Crystal record: Ga2BiI (P-6m2)

The starting structure is that of GaSe (P-6m2), with Se replaced by equal parts of Bi and I in one ordered arrangement.

Structure relaxed by rev-vdW-DF2 in the program VASP.

Computing times, on virtual CPUs of a shared server
Method | k-points | One run
rev-vdW-DF2 (VASP) | 12×12×2 | 3 min on 12 CPUs
r2SCAN+rVV10 (VASP) | 12×12×2 | 30 min on 8 CPUs
One run is the wall time to compute the 8-atom cell from scratch, at fixed geometry with those k-points, plus any analysis of its bands, orbitals and charges, which differs between methods.

A machine-learned potential finds that this structure, once disturbed, distorts and gains at least 87 meV per atom. The density of states is a broadened average over interpolated bands, and can be 20% or more from the value at the Fermi level itself. The formation energy's elemental references include the I2 molecule.

Hexagonal, P-6m2 (No. 187), with a = 3.913 Å, c = 20.484 Å
Ga 2g (0, 0, 0.0600), 2i (2/3, 1/3, 0.4081)
I 2h (1/3, 2/3, 0.3155)
Bi 2i (2/3, 1/3, 0.1452)

Property | rev-vdW-DF2
Formation energy (eV/atom) | −0.109
Volume per atom (Å³) | 33.95
Density of states at E_F (states/eV per atom) | 0.25

It has no band gap in rev-vdW-DF2, and the states at the Fermi level are mainly Bi p and Ga p.